Relaxed structures: TiMo3S5Se3

In TiMo3S5Se3, one Se atom in 9 (site 3 of 3) was replaced by P or Te. All runs used one cell of 36 atoms, in which the atoms and the lattice relaxed.

TiMo3S5Se3 (P3m1), relaxed in r2SCAN+D3(BJ) (VASP):
{"group": "P3m1", "cell": {"a": 3.254, "c": 24.999}, "sites": [["Mo", "1a", 0, 0, 0.3757], ["Mo", "1b", "1/3", "2/3", 0.1226], ["Mo", "1b", "1/3", "2/3", 0.6279], ["S", "1a", 0, 0, 0.0615], ["S", "1a", 0, 0, 0.1837], ["S", "1a", 0, 0, 0.6884], ["S", "1b", "1/3", "2/3", 0.4362], ["S", "1b", "1/3", "2/3", 0.9402], ["Se", "1a", 0, 0, 0.5605], ["Se", "1b", "1/3", "2/3", 0.3083], ["Se", "1b", "1/3", "2/3", 0.8135], ["Ti", "1a", 0, 0, 0.8816]]}

TiMo3S5Se3 (P3m1), relaxed in rev-vdW-DF2 (Quantum ESPRESSO):
{"group": "P3m1", "cell": {"a": 3.252, "c": 25.086}, "sites": [["Mo", "1a", 0, 0, 0.3757], ["Mo", "1b", "1/3", "2/3", 0.1224], ["Mo", "1b", "1/3", "2/3", 0.6281], ["S", "1a", 0, 0, 0.0609], ["S", "1a", 0, 0, 0.1838], ["S", "1a", 0, 0, 0.6889], ["S", "1b", "1/3", "2/3", 0.4366], ["S", "1b", "1/3", "2/3", 0.9407], ["Se", "1a", 0, 0, 0.5602], ["Se", "1b", "1/3", "2/3", 0.3077], ["Se", "1b", "1/3", "2/3", 0.8131], ["Ti", "1a", 0, 0, 0.8819]]}

P substituting for Se (site 3 of 3) in TiMo3S5Se3 (P3m1), 1 in 9, relaxed in r2SCAN+D3(BJ) (VASP):
{"group": "P31m", "cell": {"a": 5.642, "c": 24.731}, "sites": [["Mo", "1a", 0, 0, 0.374], ["Mo", "1a", 0, 0, 0.875], ["Mo", "2b", "1/3", "2/3", 0.374], ["Mo", "2b", "1/3", "2/3", 0.8746], ["Mo", "3c", 0, 0.3282, 0.6256], ["P", "1a", 0, 0, 0.6881], ["S", "1a", 0, 0, 0.0591], ["S", "1a", 0, 0, 0.5637], ["S", "2b", "1/3", "2/3", 0.0591], ["S", "2b", "1/3", "2/3", 0.5655], ["S", "3c", 0, 0.3319, 0.8131], ["S", "3c", 0, 0.3333, 0.313], ["S", "3c", 0, 0.3338, 0.9364], ["Se", "1a", 0, 0, 0.1871], ["Se", "2b", "1/3", "2/3", 0.1871], ["Se", "2b", "1/3", "2/3", 0.6934], ["Se", "3c", 0, 0.3335, 0.4421], ["Ti", "3c", 0, 0.3333, 0.1183]]}

P substituting for Se (site 3 of 3) in TiMo3S5Se3 (P3m1), 1 in 9, relaxed in rev-vdW-DF2 (Quantum ESPRESSO):
{"group": "P31m", "cell": {"a": 5.637, "c": 24.791}, "sites": [["Mo", "1a", 0, 0, 0.3741], ["Mo", "1a", 0, 0, 0.8748], ["Mo", "2b", "1/3", "2/3", 0.3741], ["Mo", "2b", "1/3", "2/3", 0.8745], ["Mo", "3c", 0, 0.3288, 0.6257], ["P", "1a", 0, 0, 0.6892], ["S", "1a", 0, 0, 0.0585], ["S", "1a", 0, 0, 0.5635], ["S", "2b", "1/3", "2/3", 0.0585], ["S", "2b", "1/3", "2/3", 0.565], ["S", "3c", 0, 0.3317, 0.8125], ["S", "3c", 0, 0.3333, 0.3127], ["S", "3c", 0, 0.3339, 0.9367], ["Se", "1a", 0, 0, 0.1875], ["Se", "2b", "1/3", "2/3", 0.1875], ["Se", "2b", "1/3", "2/3", 0.6941], ["Se", "3c", 0, 0.3335, 0.4428], ["Ti", "3c", 0, 0.3333, 0.1179]]}

Te substituting for Se (site 3 of 3) in TiMo3S5Se3 (P3m1), 1 in 9, relaxed in r2SCAN+D3(BJ) (VASP):
{"group": "P31m", "cell": {"a": 5.652, "c": 25.127}, "sites": [["Mo", "1a", 0, 0, 0.3711], ["Mo", "1a", 0, 0, 0.8795], ["Mo", "2b", "1/3", "2/3", 0.3711], ["Mo", "2b", "1/3", "2/3", 0.8798], ["Mo", "3c", 0, 0.3371, 0.6211], ["S", "1a", 0, 0, 0.061], ["S", "1a", 0, 0, 0.5623], ["S", "2b", "1/3", "2/3", 0.061], ["S", "2b", "1/3", "2/3", 0.5607], ["S", "3c", 0, 0.333, 0.9404], ["S", "3c", 0, 0.3334, 0.3111], ["S", "3c", 0, 0.3344, 0.819], ["Se", "1a", 0, 0, 0.1869], ["Se", "2b", "1/3", "2/3", 0.1869], ["Se", "2b", "1/3", "2/3", 0.6883], ["Se", "3c", 0, 0.3332, 0.4381], ["Te", "1a", 0, 0, 0.6971], ["Ti", "3c", 0, 0.3333, 0.1193]]}

Te substituting for Se (site 3 of 3) in TiMo3S5Se3 (P3m1), 1 in 9, relaxed in rev-vdW-DF2 (Quantum ESPRESSO):
{"group": "P31m", "cell": {"a": 5.649, "c": 25.212}, "sites": [["Mo", "1a", 0, 0, 0.3708], ["Mo", "1a", 0, 0, 0.8797], ["Mo", "2b", "1/3", "2/3", 0.3709], ["Mo", "2b", "1/3", "2/3", 0.88], ["Mo", "3c", 0, 0.3372, 0.6212], ["S", "1a", 0, 0, 0.0605], ["S", "1a", 0, 0, 0.5621], ["S", "2b", "1/3", "2/3", 0.0604], ["S", "2b", "1/3", "2/3", 0.5604], ["S", "3c", 0, 0.333, 0.941], ["S", "3c", 0, 0.3334, 0.3105], ["S", "3c", 0, 0.3344, 0.8189], ["Se", "1a", 0, 0, 0.1871], ["Se", "2b", "1/3", "2/3", 0.1871], ["Se", "2b", "1/3", "2/3", 0.6889], ["Se", "3c", 0, 0.3332, 0.4383], ["Te", "1a", 0, 0, 0.6983], ["Ti", "3c", 0, 0.3333, 0.1188]]}
